Relaxed structures: Ti3VN4

One point defect at a time was put into Ti3VN4: V-on-Ti antisite (site 1 of 2); V vacancy. The perfect cell has 32 atoms. Its lattice was held, and the atoms relaxed.

A neutral V-on-Ti antisite (site 1 of 2) in Ti3VN4 (Cmmm), 32-atom cell, relaxed in r2SCAN:
{"group": "Fmmm", "cell": {"a": 5.944, "b": 11.868, "c": 16.796}, "sites": [["N", "8i", 0, 0, 0.1238], ["N", "8i", 0, 0, 0.3742], ["N", "16k", 0.25, 0.1248, 0.25], ["N", "16m", 0, 0.2497, 0.3753], ["N", "16o", 0.2458, 0.1255, 0.5], ["Ti", "4b", 0, 0, 0.5], ["Ti", "8c", 0, 0.25, 0.25], ["Ti", "32p", 0.2471, 0.1245, 0.1241], ["V", "4a", 0, 0, 0], ["V", "8h", 0, 0.2387, 0], ["V", "8i", 0, 0, 0.2487]]}

A neutral V-on-Ti antisite (site 1 of 2) in Ti3VN4 (Cmmm), 32-atom cell, relaxed in PBEsol:
{"group": "Fmmm", "cell": {"a": 5.902, "b": 11.791, "c": 16.678}, "sites": [["N", "8i", 0, 0, 0.124], ["N", "8i", 0, 0, 0.3739], ["N", "16k", 0.25, 0.1242, 0.25], ["N", "16m", 0, 0.2496, 0.3756], ["N", "16o", 0.247, 0.1257, 0.5], ["Ti", "4b", 0, 0, 0.5], ["Ti", "8c", 0, 0.25, 0.25], ["Ti", "32p", 0.2474, 0.1246, 0.1243], ["V", "4a", 0, 0, 0], ["V", "8h", 0, 0.2403, 0], ["V", "8i", 0, 0, 0.2489]]}

A neutral V vacancy in Ti3VN4 (Cmmm), 32-atom cell, relaxed in r2SCAN:
{"group": "Fmmm", "cell": {"a": 5.944, "b": 11.868, "c": 16.796}, "sites": [["N", "8i", 0, 0, 0.1292], ["N", "8i", 0, 0, 0.3761], ["N", "16k", 0.25, 0.1251, 0.25], ["N", "16m", 0, 0.25, 0.3753], ["N", "16o", 0.2387, 0.1274, 0.5], ["Ti", "8h", 0, 0.2398, 0], ["Ti", "8i", 0, 0, 0.2521], ["Ti", "32p", 0.247, 0.1229, 0.1219], ["V", "4b", 0, 0, 0.5], ["V", "8c", 0, 0.25, 0.25]]}

A neutral V vacancy in Ti3VN4 (Cmmm), 32-atom cell, relaxed in PBEsol:
{"group": "Fmmm", "cell": {"a": 5.902, "b": 11.791, "c": 16.678}, "sites": [["N", "8i", 0, 0, 0.1285], ["N", "8i", 0, 0, 0.3765], ["N", "16k", 0.25, 0.1256, 0.25], ["N", "16m", 0, 0.2498, 0.375], ["N", "16o", 0.2397, 0.1264, 0.5], ["Ti", "8h", 0, 0.2404, 0], ["Ti", "8i", 0, 0, 0.2522], ["Ti", "32p", 0.247, 0.123, 0.1222], ["V", "4b", 0, 0, 0.5], ["V", "8c", 0, 0.25, 0.25]]}
